Computed properties of ScAl2Si (I4/mmm)

ScAl2Si was derived from ZrAl2Si (I4/mmm) by replacing Zr by Sc.

Method
Our DFT code relaxed the cell in PBEsol, with our DFT code's soft PAW datasets, plane waves to 420 eV, Gaussian smearing of 0.1 eV. A copy was also relaxed with the hybrid HSE06 (our DFT code).

Computing times, on virtual CPUs of a shared Intel Xeon server
Method | k-points | One run
PBEsol (our DFT code) | 9×9×9 | 27 s on 1 CPU
r2SCAN (our DFT code) | 9×9×9 | 35 s on 1 CPU
HSE06 (our DFT code) | 7×7×7 | 50 s on 2 CPUs
HISS+SOC (our DFT code) | 7×7×7 | 3 min on 4 CPUs
One run is the wall time to compute the 4-atom cell from scratch, at fixed geometry with those k-points, plus any analysis of its bands, orbitals and charges, which differs between methods.

The plasma energy is the unscreened one, from the bands' slopes on the Fermi surface, which was sampled on a fine grid of its own, and not on the k-mesh. It is not the plasmon's energy, which is shifted by transitions between bands. Among metals that have been measured, Drude fits to optical data mostly come within 10% of such values for simple and noble metals. They are up to about 40% lower for transition metals and their compounds, and lower still for strongly correlated ones. The mean over directions is a root mean square. The resistivity is only the part that phonons cause in a perfect, ordered crystal, by the Boltzmann equation with harmonic phonons and no thermal expansion. In tests, half of 74 compounds measured 1.1 to 2 times r2SCAN's value, or 1.2 to 2.1 times PBEsol's, in part from their defects. A quarter measured more, carbides often several times as much, and a few about a third less than was computed. The mean over directions is the inverse of the mean conductivity, and is near a polycrystal's value. HSE06 tends to make a metal's bands too wide and its moments too large, so a GGA is often nearer to measurement.

Structure
Tetragonal, I4/mmm (No. 139), with a = 3.827 Å, c = 8.964 Å
Al 4d (0, 1/2, 1/4)
Si 2b (0, 0, 1/2)
Sc 2a (0, 0, 0)

Stability
At 0 K, PBEsol finds no imaginary vibration in a supercell of 256 atoms, though the machine-learned potential SevenNet-l3i5 finds it unstable, with imaginary vibration at the zone centre (down to 94i cm⁻¹).

Properties
Formation energy (eV/atom): PBEsol gives −0.459, HSE06 gives −0.432
Volume per atom (Å³): PBEsol gives 16.41, HSE06 gives 16.70
Resistivity from phonons at 300 K (mean over directions), in μΩ cm: PBEsol gives 9.7
Drude plasma energy (mean over directions), in eV: PBEsol gives 5.51

It has no band gap in PBEsol, and the states at the Fermi level are mainly Sc d and Al p. It has none in HSE06 or HISS+SOC either. RPA@r2SCAN in the program VASP has no result, as it didn't converge within the allowed steps.